Cubic Zr3TiSe8 from first principles

Zr3TiSe8 was built from Zr3TiO8 (P-42m; itself made from ZrO2 by substitution) by replacing O by Se.

How was it computed?
PBEsol: plane-wave DFT (VASP), gave the structure
HSEsol: hybrid DFT (VASP), at the PBEsol geometry
MACE-MPA-0: machine-learned potential, relaxed for itself

Computing times, on virtual CPUs of a shared server
Method | k-points | One run
PBEsol (VASP) | 4×4×4 | 3.2 min on 1 CPU
HSEsol (VASP) | 2×2×2 | 8.5 min on 2 CPUs
MACE-MPA-0 | n/a | under 1 s on 1 CPU
One run is the wall time to compute the 12-atom cell from scratch, at fixed geometry with those k-points, plus any analysis of its bands, orbitals and charges, which differs between methods.

A machine-learned potential finds that this structure, once disturbed, distorts and gains at least 76 meV per atom.

What does the calculation predict?
Method | Band gap (eV) | Formation energy (eV/atom) | Volume per atom (Å³) | Highest TO phonon at Γ (cm⁻¹)
PBEsol | 0.25 | −1.040 | 22.72 | 256
HSEsol | 1.04 | n/a | n/a | n/a
MACE-MPA-0 | n/a | −1.030 | 23.83 | 238

The PBEsol gap is so narrow that the bands may be crossed or inverted. mBJ in the program VASP has no result, as it failed a test of convergence.

What is known of its stability?
At 0 K, PBEsol finds it unstable, with imaginary vibration at the zone centre (down to 41i cm⁻¹).

Where are the atoms?
Cubic, P-43m (No. 215), with a = 6.485 Å
Se 4e (0.280, 0.280, 0.720), 4e (0.208, 0.208, 0.208)
Ti 1b (1/2, 1/2, 1/2)
Zr 3d (0, 0, 1/2)

Zr has 8 Se at 2.69 to 2.94 Å; Ti has 8 Se at 2.47 to 3.28 Å.